Relaxed structures: Zr2Sn

One point defect at a time was put into Zr2Sn: Sn vacancy; Zr interstitial. The perfect cell has 27 atoms. Its lattice was held, and the atoms relaxed.

Zr2Sn (I4/mmm), relaxed in r2SCAN (VASP):
{"group": "I4/mmm", "cell": {"a": 3.728, "c": 9.719}, "sites": [["Sn", "2a", 0, 0, 0], ["Zr", "4e", 0, 0, 0.3377]]}

A neutral Sn vacancy in Zr2Sn (I4/mmm), 27-atom cell, relaxed in r2SCAN (VASP):
{"group": "I4/mmm", "cell": {"a": 11.183, "c": 9.719}, "sites": [["Sn", "8h", 0.1754, 0.1754, 0.5], ["Sn", "8i", 0, 0.3267, 0], ["Zr", "4e", 0, 0, 0.3597], ["Zr", "16m", 0.1588, 0.1588, 0.169], ["Zr", "16n", 0, 0.3351, 0.3401]]}

A neutral Sn vacancy in Zr2Sn (I4/mmm), 27-atom cell, relaxed in PBEsol (VASP):
{"group": "I4/mmm", "cell": {"a": 11.122, "c": 9.505}, "sites": [["Sn", "8h", 0.1758, 0.1758, 0.5], ["Sn", "8i", 0, 0.3282, 0], ["Zr", "4e", 0, 0, 0.3604], ["Zr", "16m", 0.158, 0.158, 0.1678], ["Zr", "16n", 0, 0.3346, 0.3402]]}

A neutral Zr interstitial in Zr2Sn (I4/mmm), 27-atom cell, relaxed in r2SCAN (VASP):
28
Lattice="-5.5916 -5.5916 -4.8593 -5.5916 5.5916 4.8593 -5.5916 5.5916 -4.8593" pbc="T T T"
Sn -10.651 -0.022 -9.123
Zr -7.526 -3.284 -6.51
Zr -7.526 3.24 -6.51
Zr -11.144 3.732 -6.45
Zr -7.455 -0.022 -6.405
Sn -13.075 1.914 -5.039
Sn -5.52 -1.801 -4.778
Sn -9.392 1.82 -4.753
Sn -5.52 1.756 -4.778
Sn -9.501 5.569 -4.697
Zr -7.415 -3.737 -3.37
Zr -7.415 3.693 -3.37
Zr -7.494 -0.022 -3.267
Zr -11.231 3.731 -3.304
Zr -9.479 1.782 -1.573
Zr -5.553 1.815 -1.591
Zr -9.302 5.569 -1.606
Zr -9.479 9.356 -1.573
Zr -5.594 5.569 -1.492
Zr -1.436 -0.022 -1.099
Sn -7.484 3.633 -0.18
Sn -7.487 -0.022 -0.081
Sn -3.801 3.727 0.107
Zr -5.731 5.569 1.409
Zr -5.64 1.816 1.556
Zr -9.176 1.99 1.639
Zr -9.183 5.569 1.619
Zr -9.176 9.149 1.639

A neutral Zr interstitial in Zr2Sn (I4/mmm), 27-atom cell, relaxed in PBEsol (VASP):
28
Lattice="-5.5612 -5.5612 -4.7527 -5.5612 5.5612 4.7527 -5.5612 5.5612 -4.7527" pbc="T T T"
Sn -10.59 -0.022 -8.891
Zr -7.499 -3.261 -6.359
Zr -7.499 3.217 -6.359
Zr -7.419 -0.022 -6.281
Zr -11.101 3.709 -6.301
Sn -13.016 1.903 -4.917
Sn -5.497 -1.787 -4.683
Sn -5.497 1.742 -4.683
Sn -9.339 1.811 -4.641
Sn -9.395 5.539 -4.648
Zr -7.37 -3.728 -3.298
Zr -7.37 3.683 -3.298
Zr -7.453 -0.022 -3.193
Zr -11.164 3.722 -3.239
Zr -9.244 5.539 -1.582
Zr -9.434 1.772 -1.531
Zr -5.54 1.807 -1.548
Zr -9.434 9.306 -1.531
Zr -5.579 5.539 -1.425
Sn -7.455 3.614 -0.164
Sn -7.461 -0.022 -0.054
Sn -3.778 3.706 0.112
Zr -5.692 5.539 1.358
Zr -5.603 1.795 1.514
Zr -9.142 2.003 1.614
Zr -9.149 5.539 1.597
Zr -9.142 9.075 1.614
Zr -6.899 5.539 3.605
